Relaxed structures: Ni2GeSi

Films of Ni2GeSi with (010) faces were cut to different thicknesses. Each has the bulk's composition, and bare surfaces. Indices refer to the conventional cell of the ordered crystal (Pmn21). The in-plane lattice was held at the bulk's, and all atoms relaxed.

The (010) surface of Ni2GeSi (Pmn21), 5.2 Å film, relaxed in PBEsol (VASP):
8
Lattice="5.6143 0 0 0 3.3925 0 0 0 17.5538" pbc="T T F"
Ge 2.263 1.696 6.551
Ni 4.621 1.696 7.501
Ni 0.976 0 7.651
Si 3.369 0 8.331
Si 0.562 1.696 9.223
Ni 3.783 1.696 9.903
Ni 1.813 0 10.053
Ge 5.07 0 11.002

The (010) surface of Ni2GeSi (Pmn21), 15.7 Å film, relaxed in PBEsol (VASP):
24
Lattice="5.6143 0 0 0 3.3925 0 0 0 28.0222" pbc="T T F"
Ge 2.27 1.696 6.58
Ni 4.529 1.696 7.528
Ni 0.955 0 7.616
Si 3.313 0 8.349
Si 0.507 1.696 9.121
Ni 3.863 1.696 9.998
Ni 1.798 0 10.071
Ge 5.16 0 11.033
Ge 2.329 1.696 11.742
Ni 4.585 1.696 12.711
Ni 1.06 0 12.828
Si 3.314 0 13.649
Si 0.507 1.696 14.373
Ni 3.867 1.696 15.194
Ni 1.778 0 15.311
Ge 5.137 0 16.28
Ge 2.353 1.696 16.989
Ni 1.056 0 18.024
Ni 4.605 1.696 17.952
Si 3.315 0 18.902
Si 0.506 1.696 19.673
Ni 3.762 1.696 20.406
Ni 1.722 0 20.495
Ge 5.077 0 21.442
